Relaxed structures: LiCaP

One point defect at a time was put into LiCaP: Li vacancy; P vacancy (next to 3 Ca and 6 Li). The perfect cell has 27 atoms. Its lattice was held, and the atoms relaxed.

LiCaP (started in P31m), relaxed in PBEsol (VASP):
{"group": "P-62m", "cell": {"a": 6.909, "c": 4.108}, "sites": [["Ca", "3f", 0, 0.5783, 0], ["Li", "3g", 0, 0.2362, 0.5], ["P", "1a", 0, 0, 0], ["P", "2d", "1/3", "2/3", 0.5]]}

A neutral Li vacancy in LiCaP (P31m), 27-atom cell, relaxed in r2SCAN (VASP):
26
Lattice="-3.4922 6.0486 4.1388 -3.4922 -6.0486 4.1388 6.9844 0 4.1388" pbc="T T T"
P 0.041 0.072 1.983
Li 1.564 0.001 4.128
Li -0.782 1.355 4.128
P 3.462 2.013 4.131
P 0.012 4.005 4.131
P 3.487 -2.012 4.166
P -3.486 2.014 4.166
Ca -1.987 -3.442 6.101
Ca 1.396 -2.515 6.152
Ca -2.876 -0.049 6.152
Ca 1.481 2.566 6.231
Ca 4.051 -0.022 6.251
P 0.041 0.072 6.281
Ca -2.045 3.498 6.251
Li 2.648 -4.604 8.235
Li -5.311 -0.009 8.235
P 3.345 -2.046 8.259
Li -0.807 -1.398 8.285
Li 1.649 0.018 8.314
Li -0.809 1.437 8.314
P -3.444 1.874 8.259
Li 2.69 4.659 8.297
Ca 1.471 -2.586 10.361
Ca -2.975 -0.019 10.361
P -0.005 -0.009 10.361
Ca 1.505 2.607 10.438

A neutral Li vacancy in LiCaP (P31m), 27-atom cell, relaxed in PBEsol (VASP):
26
Lattice="-3.4545 5.9834 4.1084 -3.4545 -5.9834 4.1084 6.909 0 4.1084" pbc="T T T"
P 0.041 0.071 1.974
P 3.454 -1.989 4.133
Li 1.559 0.001 4.106
Li -0.779 1.35 4.106
P -3.449 1.997 4.133
P 3.426 1.991 4.101
P 0.012 3.962 4.101
Ca -1.96 -3.395 6.053
Ca 1.389 -2.495 6.106
Ca -2.856 -0.045 6.106
Ca 4.005 -0.017 6.203
P 0.037 0.064 6.226
Ca 1.466 2.539 6.184
Ca -2.017 3.46 6.203
Li 2.614 -4.55 8.183
P 3.311 -2.017 8.195
Li -0.809 -1.402 8.229
Li -5.248 -0.011 8.183
Li 1.622 0.012 8.248
Li -0.801 1.41 8.248
P -3.403 1.859 8.195
Li 2.654 4.596 8.227
Ca 1.459 -2.559 10.284
Ca -2.946 -0.016 10.284
P -0.003 -0.005 10.285
Ca 1.493 2.586 10.361

A neutral P vacancy (next to 3 Ca and 6 Li) in LiCaP (P31m), 27-atom cell, spin-polarized, relaxed in r2SCAN (VASP):
{"group": "R3m", "cell": {"a": 12.097, "c": 12.416}, "sites": [["Ca", "9b", 0.0529, 0.5264, 0.501], ["Ca", "9b", 0.0538, 0.5269, 0.1655], ["Ca", "9b", 0.0563, 0.5281, 0.8337], ["Li", "9b", 0.1586, 0.0793, 0.667], ["Li", "9b", 0.1657, 0.0829, 0.3364], ["Li", "9b", 0.1675, 0.0838, 0.9963], ["P", "3a", 0, 0, 0.4963], ["P", "3a", 0, 0, 0.8373], ["P", "18c", 0.0005, 0.3337, 0.3334]]}

A neutral P vacancy (next to 3 Ca and 6 Li) in LiCaP (P31m), 27-atom cell, spin-polarized, relaxed in PBEsol (VASP):
{"group": "R3m", "cell": {"a": 11.967, "c": 12.325}, "sites": [["Ca", "9b", 0.053, 0.5265, 0.1657], ["Ca", "9b", 0.053, 0.5265, 0.5006], ["Ca", "9b", 0.0536, 0.5268, 0.8338], ["Li", "9b", 0.1585, 0.0793, 0.6671], ["Li", "9b", 0.1649, 0.0825, 0.3364], ["Li", "9b", 0.1654, 0.0827, 0.9964], ["P", "3a", 0, 0, 0.4966], ["P", "3a", 0, 0, 0.8366], ["P", "18c", 0, 0.3331, 0.6667]]}
